Relaxed structures: Ge5Si

In Ge5Si, every Si atom was replaced by C or Sn. Each began in the structure of Ge5Si, and the atoms and the lattice relaxed within its symmetry.

Ge5C (Imm2), relaxed in PBE (GPAW):
{"group": "Imm2", "cell": {"a": 3.787, "b": 11.415, "c": 5.405}, "sites": [["C", "2b", 0, 0.5, 0.7537], ["Ge", "2a", 0, 0, 0.055], ["Ge", "4d", 0, 0.1637, 0.7518], ["Ge", "4d", 0, 0.3554, 0.9689]]}

Ge5Sn (Imm2), relaxed in PBE (GPAW):
{"group": "Imm2", "cell": {"a": 4.177, "b": 12.536, "c": 5.921}, "sites": [["Ge", "2a", 0, 0, 0.0237], ["Ge", "4d", 0, 0.1685, 0.2495], ["Ge", "4d", 0, 0.3255, 0.9887], ["Sn", "2b", 0, 0.5, 0.25]]}
